Relaxed structures: Li2CdPb

In Li2CdPb, one Cd atom in 8 was replaced by Mg, In or Au. All runs used one cell of 32 atoms, in which the atoms and the lattice relaxed.

Mg substituting for Cd in Li2CdPb (Fm-3m), 1 in 8, relaxed in PBEsol (Quantum ESPRESSO):
{"group": "Fm-3m", "cell": {"a": 13.462}, "sites": [["Cd", "4b", 0, 0, 0.5], ["Cd", "24d", 0, 0.25, 0.25], ["Li", "32f", 0.124, 0.124, 0.376], ["Li", "32f", 0.1275, 0.1275, 0.1275], ["Mg", "4a", 0, 0, 0], ["Pb", "8c", 0.25, 0.25, 0.25], ["Pb", "24e", 0, 0, 0.2458]]}

In substituting for Cd in Li2CdPb (Fm-3m), 1 in 8, relaxed in PBEsol (Quantum ESPRESSO):
{"group": "Fm-3m", "cell": {"a": 13.477}, "sites": [["Cd", "4b", 0, 0, 0.5], ["Cd", "24d", 0, 0.25, 0.25], ["In", "4a", 0, 0, 0], ["Li", "32f", 0.1256, 0.1256, 0.3744], ["Li", "32f", 0.1258, 0.1258, 0.1258], ["Pb", "8c", 0.25, 0.25, 0.25], ["Pb", "24e", 0, 0, 0.2513]]}

Au substituting for Cd in Li2CdPb (Fm-3m), 1 in 8, relaxed in PBEsol (Quantum ESPRESSO):
{"group": "Fm-3m", "cell": {"a": 13.391}, "sites": [["Au", "4a", 0, 0, 0], ["Cd", "4b", 0, 0, 0.5], ["Cd", "24d", 0, 0.25, 0.25], ["Li", "32f", 0.1205, 0.1205, 0.1205], ["Li", "32f", 0.1251, 0.1251, 0.3749], ["Pb", "8c", 0.25, 0.25, 0.25], ["Pb", "24e", 0, 0, 0.2509]]}
